Relaxed structures: LaZnAl

Films of LaZnAl were cut with (001), (010), (100) or (110) faces. Each has the bulk's composition, and bare surfaces. Indices refer to the conventional cell of the ordered crystal (Pnma). The in-plane lattice was held at the bulk's, and all atoms relaxed.

The (001) surface of LaZnAl (Pnma), 11.2 Å film, relaxed in r2SCAN:
18
Lattice="7.7722 0 0 0 4.6824 0 0 0 23.5033" pbc="T T F"
La 3.728 3.512 6.567
Zn 6.248 1.171 7.316
Al 1.237 1.171 7.385
Al 6.47 3.512 8.502
Zn 1.446 3.512 8.759
La 3.861 1.171 9.287
La 0.001 1.171 10.418
Zn 5.303 3.512 11.009
Al 2.569 3.512 11.171
Al 5.203 1.171 12.332
Zn 2.47 1.171 12.494
La 7.771 3.512 13.085
La 3.911 3.512 14.217
Zn 6.326 1.171 14.745
Al 1.302 1.171 15.002
Al 6.535 3.512 16.118
Zn 1.524 3.512 16.187
La 4.044 1.171 16.936

The (001) surface of LaZnAl (Pnma), 11.2 Å film, relaxed in PBEsol:
18
Lattice="7.6764 0 0 0 4.6264 0 0 0 23.5033" pbc="T T F"
La 3.695 3.47 6.677
Zn 6.148 1.157 7.352
Al 1.208 1.157 7.453
Al 6.406 3.47 8.565
Zn 1.417 3.47 8.814
La 3.824 1.157 9.312
La 0.01 1.157 10.481
Zn 5.246 3.47 11.009
Al 2.555 3.47 11.178
Al 5.121 1.157 12.326
Zn 2.431 1.157 12.494
La 7.667 3.47 13.022
La 3.853 3.47 14.191
Zn 6.259 1.157 14.689
Al 1.27 1.157 14.939
Al 6.468 3.47 16.05
Zn 1.528 3.47 16.151
La 3.981 1.157 16.826

The (010) surface of LaZnAl (Pnma), 9.3 Å film, relaxed in r2SCAN:
24
Lattice="7.5937 0 0 0 7.7722 0 0 0 19.9401" pbc="T T F"
La 1.547 0.127 6.447
Al 4.484 1.396 6.446
La 2.25 4.013 6.447
Al 6.907 5.283 6.446
Zn 6.937 2.595 6.59
Zn 4.454 6.481 6.59
La 5.177 3.833 8.75
La 6.213 7.719 8.75
Al 0.789 2.46 8.828
Al 3.008 6.346 8.828
Zn 3.183 1.334 8.853
Zn 0.614 5.22 8.853
Al 4.585 1.426 11.112
Zn 6.98 2.553 11.087
Al 6.805 5.312 11.112
Zn 4.411 6.439 11.087
La 1.381 0.053 11.19
La 2.416 3.939 11.19
Zn 3.14 1.291 13.35
Zn 0.657 5.177 13.35
Al 0.687 2.49 13.494
La 5.344 3.759 13.493
Al 3.11 6.376 13.494
La 6.047 7.645 13.493

The (010) surface of LaZnAl (Pnma), 9.3 Å film, relaxed in PBEsol:
24
Lattice="7.4837 0 0 0 7.6764 0 0 0 19.9401" pbc="T T F"
La 1.496 0.123 6.505
Al 4.42 1.375 6.481
La 2.246 3.962 6.505
Al 6.806 5.213 6.481
Zn 6.839 2.551 6.611
Zn 4.387 6.389 6.611
Al 0.771 2.438 8.843
La 5.083 3.78 8.767
Al 2.971 6.277 8.843
La 6.142 7.618 8.767
Zn 3.13 1.323 8.863
Zn 0.612 5.161 8.863
Al 4.512 1.4 11.097
Zn 6.872 2.515 11.077
Al 6.713 5.238 11.097
Zn 4.354 6.353 11.077
La 1.341 0.058 11.173
La 2.401 3.896 11.173
Zn 3.097 1.287 13.329
Zn 0.645 5.126 13.329
La 5.238 3.715 13.435
La 5.988 7.553 13.435
Al 0.678 2.463 13.459
Al 3.064 6.301 13.459

The (100) surface of LaZnAl (Pnma), 11.5 Å film, relaxed in r2SCAN:
18
Lattice="4.6824 0 0 0 7.5937 0 0 0 23.5461" pbc="T T F"
Al 1.171 6.818 6.529
Zn 3.512 0.411 6.638
La 1.171 2.167 7.673
La 3.512 5.296 7.941
Al 3.512 0.697 9.416
Zn 1.171 6.984 9.382
Al 1.171 4.502 10.213
Zn 3.512 3.165 10.288
La 1.171 1.627 11.693
La 3.512 5.967 11.853
Al 3.512 3.092 13.333
Zn 1.171 4.428 13.258
Al 1.171 6.897 14.131
Zn 3.512 0.61 14.165
La 1.171 2.297 15.606
La 3.512 5.427 15.873
Zn 1.171 7.183 16.908
Al 3.512 0.775 17.017

The (100) surface of LaZnAl (Pnma), 11.5 Å film, relaxed in PBEsol:
18
Lattice="4.6264 0 0 0 7.4837 0 0 0 23.5461" pbc="T T F"
Al 1.157 6.726 6.602
Zn 3.47 0.425 6.709
La 1.157 2.189 7.719
La 3.47 5.192 7.992
Al 3.47 0.684 9.438
Zn 1.157 6.881 9.411
Zn 3.47 3.116 10.317
Al 1.157 4.426 10.251
La 1.157 1.572 11.701
La 3.47 5.912 11.845
Zn 1.157 4.368 13.229
Al 3.47 3.057 13.295
Zn 3.47 0.603 14.135
Al 1.157 6.799 14.108
La 1.157 2.292 15.554
La 3.47 5.295 15.827
Zn 1.157 7.059 16.837
Al 3.47 0.758 16.944

The (110) surface of LaZnAl (Pnma), 7.9 Å film, relaxed in r2SCAN:
24
Lattice="9.0737 0 0 0 7.5937 0 0 0 20.4264" pbc="T T F"
Zn 1.661 0.628 6.774
Al 6.456 4.177 7.024
La 7.3 1.2 7.141
La 2.892 5.297 7.393
Al 4.044 0.689 7.864
Zn 8.74 4.448 7.985
Zn 4.784 3.106 8.539
Al 0.321 6.859 8.509
La 1.504 2.251 9.239
La 5.983 6.177 9.36
Al 7.317 3.119 9.774
Zn 2.753 6.939 9.993
Zn 8.137 0.655 10.434
Al 3.574 4.475 10.653
La 4.908 1.417 11.067
La 0.312 5.343 11.187
Al 1.496 0.735 11.918
Zn 6.107 4.488 11.887
Zn 2.15 3.146 12.441
Al 6.847 6.905 12.562
La 7.999 2.297 13.033
La 3.59 6.394 13.285
Al 4.434 3.417 13.402
Zn 0.156 6.966 13.652

The (110) surface of LaZnAl (Pnma), 7.9 Å film, relaxed in PBEsol:
24
Lattice="8.9628 0 0 0 7.4837 0 0 0 20.4264" pbc="T T F"
Zn 1.624 0.636 6.809
Al 6.297 4.239 6.962
La 7.164 1.263 7.218
La 2.836 5.179 7.387
Al 3.985 0.685 7.875
Zn 8.597 4.34 7.972
Al 0.277 6.762 8.512
Zn 4.737 3.073 8.578
La 1.461 2.246 9.274
La 5.939 6.132 9.345
Al 7.2 3.074 9.844
Zn 2.712 6.843 9.952
Zn 8.045 0.641 10.474
Al 3.557 4.41 10.583
La 4.818 1.352 11.081
La 0.333 5.238 11.153
Zn 6.02 4.41 11.849
Al 1.518 0.721 11.914
Zn 2.161 3.144 12.455
Al 6.772 6.798 12.552
La 7.922 2.305 13.039
La 3.594 6.22 13.208
Al 4.46 3.244 13.464
Zn 0.171 6.848 13.618
